Relaxed structures: Pd6NiAg

A uniaxial stress strained Pd6NiAg along [001]. Positive strain is tensile. The atoms and the rest of the lattice relaxed, so that the only stress is the imposed one.

Pd6NiAg (P4/mmm), -0.5% uniaxial strain along [001], spin-polarized, relaxed in PBEsol (VASP):
{"group": "P4/mmm", "cell": {"a": 3.869, "c": 7.641}, "sites": [["Ag", "1b", 0, 0, 0.5], ["Ni", "1a", 0, 0, 0], ["Pd", "1c", 0.5, 0.5, 0], ["Pd", "1d", 0.5, 0.5, 0.5], ["Pd", "4i", 0, 0.5, 0.2392]]}

Pd6NiAg (P4/mmm), +0.5% uniaxial strain along [001], spin-polarized, relaxed in PBEsol (VASP) (doubtful: differences from other cells or methods may come from unequal k-meshes, smearings or other settings):
{"group": "P4/mmm", "cell": {"a": 3.853, "c": 7.717}, "sites": [["Ag", "1b", 0, 0, 0.5], ["Ni", "1a", 0, 0, 0], ["Pd", "1c", 0.5, 0.5, 0], ["Pd", "1d", 0.5, 0.5, 0.5], ["Pd", "4i", 0, 0.5, 0.2393]]}

Pd6NiAg (P4/mmm), +1% uniaxial strain along [001], spin-polarized, relaxed in PBEsol (VASP) (doubtful: differences from other cells or methods may come from unequal k-meshes, smearings or other settings):
{"group": "P4/mmm", "cell": {"a": 3.845, "c": 7.756}, "sites": [["Ag", "1b", 0, 0, 0.5], ["Ni", "1a", 0, 0, 0], ["Pd", "1c", 0.5, 0.5, 0], ["Pd", "1d", 0.5, 0.5, 0.5], ["Pd", "4i", 0, 0.5, 0.2393]]}

Pd6NiAg (P4/mmm), +1% uniaxial strain along [001], other dimensions held, spin-polarized, relaxed in PBEsol (VASP) (doubtful: differences from other cells or methods may come from unequal k-meshes, smearings or other settings):
{"group": "P4/mmm", "cell": {"a": 3.861, "c": 7.756}, "sites": [["Ag", "1b", 0, 0, 0.5], ["Ni", "1a", 0, 0, 0], ["Pd", "1c", 0.5, 0.5, 0], ["Pd", "1d", 0.5, 0.5, 0.5], ["Pd", "4i", 0, 0.5, 0.2392]]}
